Relaxed structures: SiC

One point defect at a time was put into SiC: Si-on-C antisite (site 2 of 3); C vacancy (site 3 of 3). The perfect cell has 48 atoms. Its lattice was held, and the atoms relaxed.

A neutral Si-on-C antisite (site 2 of 3) in SiC (P63mc), 48-atom cell, relaxed in PBEsol (VASP):
{"group": "P3m1", "cell": {"a": 6.161, "c": 15.115}, "sites": [["C", "1a", 0, 0, 0.0415], ["C", "1b", "1/3", "2/3", 0.3686], ["C", "1b", "1/3", "2/3", 0.8753], ["C", "1c", "2/3", "1/3", 0.2083], ["C", "1c", "2/3", "1/3", 0.5408], ["C", "3d", 0.0018, 0.5009, 0.0443], ["C", "3d", 0.1658, 0.3317, 0.2078], ["C", "3d", 0.1701, 0.3403, 0.5355], ["C", "3d", 0.3336, 0.1668, 0.3733], ["C", "3d", 0.3418, 0.1709, 0.8797], ["C", "3d", 0.5005, 0.0011, 0.7079], ["Si", "1a", 0, 0, 0.1662], ["Si", "1a", 0, 0, 0.7118], ["Si", "1a", 0, 0, 0.8538], ["Si", "1b", "1/3", "2/3", 0.0012], ["Si", "1b", "1/3", "2/3", 0.4911], ["Si", "1c", "2/3", "1/3", 0.3325], ["Si", "1c", "2/3", "1/3", 0.6659], ["Si", "3d", 0.0004, 0.5002, 0.8337], ["Si", "3d", 0.0008, 0.5004, 0.168], ["Si", "3d", 0.1659, 0.3317, 0.3316], ["Si", "3d", 0.1829, 0.3658, 0.6592], ["Si", "3d", 0.3341, 0.167, 0.4981], ["Si", "3d", 0.3385, 0.1693, 0.0034]]}

A neutral C vacancy (site 3 of 3) in SiC (P63mc), 48-atom cell, relaxed in PBEsol (VASP):
{"group": "P3m1", "cell": {"a": 6.161, "c": 15.115}, "sites": [["C", "1a", 0, 0, 0.3748], ["C", "1a", 0, 0, 0.8736], ["C", "1b", "1/3", "2/3", 0.2085], ["C", "1c", "2/3", "1/3", 0.0416], ["C", "1c", "2/3", "1/3", 0.7077], ["C", "3d", 0.1667, 0.3335, 0.0414], ["C", "3d", 0.1671, 0.3342, 0.7069], ["C", "3d", 0.3297, 0.1649, 0.5427], ["C", "3d", 0.3329, 0.1665, 0.2083], ["C", "3d", 0.5, 0, 0.874], ["C", "3d", 0.5001, 0.0003, 0.3754], ["Si", "1a", 0, 0, 0.4995], ["Si", "1a", 0, 0, 0.9994], ["Si", "1b", "1/3", "2/3", 0.3336], ["Si", "1b", "1/3", "2/3", 0.6613], ["Si", "1c", "2/3", "1/3", 0.1669], ["Si", "1c", "2/3", "1/3", 0.8327], ["Si", "3d", 0.0001, 0.5001, 0.9995], ["Si", "3d", 0.1664, 0.3329, 0.1665], ["Si", "3d", 0.1673, 0.3347, 0.8323], ["Si", "3d", 0.3326, 0.1663, 0.667], ["Si", "3d", 0.3339, 0.167, 0.3332], ["Si", "3d", 0.5034, 0.0069, 0.5006]]}
